LaMn4In8 (I4/mmm)

This crystal was modelled from LaMn4Al8 (I4/mmm) by replacing Al by In.

GPAW relaxed the cell in PBEsol, with GPAW's PBE PAW data sets, plane waves to 550 eV, Gaussian smearing of 0.1 eV. That geometry also served for r2SCAN (VASP). A copy was also relaxed with the machine-learned potential PET-OMat-S.

Computing times, on virtual CPUs of a shared server
Method | k-points | One run
PBEsol (GPAW) | 6×6×6 | 4.4 min on 8 CPUs
r2SCAN (VASP) | 6×6×6 | not given
PET-OMat-S | n/a | under 1 s on 1 CPU
One run is the wall time to compute the 13-atom cell from scratch, at fixed geometry with those k-points, plus any analysis of its bands, orbitals and charges, which differs between methods.

The density of states is a broadened average over interpolated bands, and can be 20% or more from the value at the Fermi level itself. The formation energy's elemental references include antiferromagnetic fcc Mn. The spins were started parallel, and another order may lie lower.

{"space_group": "I4/mmm (No. 139)", "abc_angstrom": [9.584, 9.584, 5.538], "angles": [90, 90, 90], "sites": [["In", "8i", 0, 0.3341, 0], ["In", "8j", 0, 0.224, 0.5], ["Mn", "8f", 0.25, 0.25, 0.25], ["La", "2a", 0, 0, 0]]}

At 0 K, PET-OMat-S finds no imaginary vibration at the zone centre.

Formation energy (eV/atom): PBEsol gives −0.024, PET-OMat-S gives −0.058
Spin moment per atom (μB): PBEsol gives 0.82, r2SCAN gives 1.07
Volume per atom (Å³): PBEsol gives 19.57, PET-OMat-S gives 19.31
Bulk modulus (GPa): PET-OMat-S gives 165
Density of states within 0.4 eV of E_F (states/eV per atom): PBEsol gives 0.68, r2SCAN gives 0.51

It has no band gap in PBEsol, and the states at the Fermi level are mainly Mn d.